Relaxed structures: Sr2BiTaO6

In Sr2BiTaO6, every Sr atom was replaced by Ba or Pb. Each began in the structure of Sr2BiTaO6, and the atoms and the lattice relaxed within its symmetry.

Sr2BiTaO6 (P21/c), unstable to distortion according to a learned potential, relaxed in PBEsol (VASP):
{"group": "P2_1/c", "cell": {"a": 8.77, "b": 5.68, "c": 5.912, "beta": 90.43}, "sites": [["Bi", "2d", 0.5, 0, 0.5], ["O", "4e", 0.038, 0.23, 0.7707], ["O", "4e", 0.2134, 0.5881, 0.9817], ["O", "4e", 0.4114, 0.2014, 0.7932], ["Sr", "4e", 0.2394, 0.024, 0.0479], ["Ta", "2c", 0, 0, 0.5]]}

Sr2BiTaO6 (P21/c), unstable to distortion according to a learned potential, relaxed in r2SCAN (VASP):
{"group": "P2_1/c", "cell": {"a": 8.759, "b": 5.723, "c": 5.944, "beta": 90.6}, "sites": [["Bi", "2d", 0.5, 0, 0.5], ["O", "4e", 0.0376, 0.2309, 0.7702], ["O", "4e", 0.2137, 0.5852, 0.9831], ["O", "4e", 0.4166, 0.197, 0.7974], ["Sr", "4e", 0.2415, 0.0221, 0.0483], ["Ta", "2c", 0, 0, 0.5]]}

Ba2BiTaO6 (P21/c), unstable to distortion according to a learned potential, relaxed in PBEsol (VASP):
{"group": "P2_1/c", "cell": {"a": 8.703, "b": 5.948, "c": 5.946, "beta": 90.2}, "sites": [["Ba", "4e", 0.2477, 0.5007, 0.5032], ["Bi", "2d", 0.5, 0, 0.5], ["O", "4e", 0.005, 0.2459, 0.246], ["O", "4e", 0.2225, 0.5116, 0.0002], ["O", "4e", 0.4938, 0.1701, 0.8299], ["Ta", "2c", 0, 0, 0.5]]}

Pb2BiTaO6 (started in Pmna), unstable to distortion according to a learned potential, relaxed in r2SCAN (VASP):
{"group": "P2_1/c", "cell": {"a": 8.696, "b": 5.921, "c": 5.882, "beta": 90.02}, "sites": [["Bi", "2d", 0.5, 0, 0.5], ["O", "4e", 0.0365, 0.2499, 0.7501], ["O", "4e", 0.2159, 0.5692, 0], ["O", "4e", 0.4013, 0.2497, 0.7503], ["Pb", "4e", 0.2389, 0.0412, 0.0001], ["Ta", "2c", 0, 0, 0.5]]}

Ba2BiTaO6 (P21/c), held on the lattice of Sr2BiTaO6, relaxed in PBEsol (VASP):
{"group": "P2_1/c", "cell": {"a": 8.77, "b": 5.681, "c": 5.912, "beta": 90.43}, "sites": [["Ba", "4e", 0.2448, 0.0011, 0.0049], ["Bi", "2d", 0.5, 0, 0.5], ["O", "4e", 0.004, 0.2455, 0.2458], ["O", "4e", 0.2227, 0.5089, 0.0009], ["O", "4e", 0.4916, 0.1609, 0.8323], ["Ta", "2c", 0, 0, 0.5]]}

Ba2BiTaO6 (P21/c), held on the lattice of Sr2BiTaO6, relaxed in r2SCAN (VASP):
{"group": "P2_1/c", "cell": {"a": 8.758, "b": 5.723, "c": 5.945, "beta": 90.6}, "sites": [["Ba", "4e", 0.2465, 0.001, 0.0041], ["Bi", "2d", 0.5, 0, 0.5], ["O", "4e", 0.0028, 0.2457, 0.2459], ["O", "4e", 0.2223, 0.5063, 0.0019], ["O", "4e", 0.4933, 0.1633, 0.8303], ["Ta", "2c", 0, 0, 0.5]]}

Ba2BiTaO6 (P21/c), held on the lattice of Sr2BiTaO6, relaxed in vdW-DF-C09 (SIESTA):
{"group": "P2_1/c", "cell": {"a": 8.843, "b": 5.676, "c": 5.92, "beta": 90.91}, "sites": [["Ba", "4e", 0.2433, 0.0021, 0.0096], ["Bi", "2d", 0.5, 0, 0.5], ["O", "4e", 0.0053, 0.2458, 0.2462], ["O", "4e", 0.2207, 0.5121, 0.0026], ["O", "4e", 0.4843, 0.1568, 0.8352], ["Ta", "2c", 0, 0, 0.5]]}
